Computed properties of BaCaHfTiO6 (F-43m)

This crystal was built from BaSrHfZrO6 (F-43m) by replacing Zr by Ti, then replacing Sr by Ca.

We optimised the atoms and lattice with plane-wave PBE in VASP, keeping the symmetry. We then ran the hybrid HSE06 (our DFT code) on the result. For comparison we relaxed it with the machine-learned potential MACE-MPA-0+D3(BJ).

Computing times, on virtual CPUs of a shared Intel Xeon (Granite Rapids) server
Method | k-points | One run
PBE (VASP) | 5×5×5 | not given
r2SCAN (our DFT code) | 5×5×5 | 12 s on 1 CPU
HSE06 (our DFT code) | 3×3×3 | 40 s on 1 CPU
MACE-MPA-0+D3(BJ) | n/a | under 1 s on 1 CPU
One run is the wall time to compute the 10-atom cell from scratch, at fixed geometry with those k-points, plus any analysis of its bands, orbitals and charges, which differs between methods.

A machine-learned potential finds that this structure, once disturbed, distorts and gains at least 22 meV per atom.

The crystal is cubic (F-43m). Its primitive cell in POSCAR format:
BaCaHfTiO6
1.0
0 4.0567 4.0567
4.0567 0 4.0567
4.0567 4.0567 0
O Ca Ti Ba Hf
6 1 1 1 1
Direct
0.744 0.256 0.256
0.256 0.744 0.744
0.256 0.744 0.256
0.744 0.256 0.744
0.256 0.256 0.744
0.744 0.744 0.256
0.75 0.75 0.75
0.5 0.5 0.5
0.25 0.25 0.25
0 0 0

Hf has 6 O at 2.08 Å; Ti has 6 O at 1.98 Å.

Property | Method and value
Band gap (eV) | PBE gives 2.43, HSE06 gives 3.99
Formation energy (eV/atom) | PBE gives −3.191, MACE-MPA-0+D3(BJ) gives −3.421
Volume per atom (Å³) | PBE gives 13.35, MACE-MPA-0+D3(BJ) gives 13.14
Harmonic-mean electron mass (m_e) | PBE gives 0.652
Mean electronic permittivity | PBE gives 5.36

In PBE the gap is direct; the valence edge is mainly O p; the conduction edge is mainly Ti d.

At 0 K, PBE finds it unstable, with imaginary vibration at the zone centre (down to 148i cm⁻¹).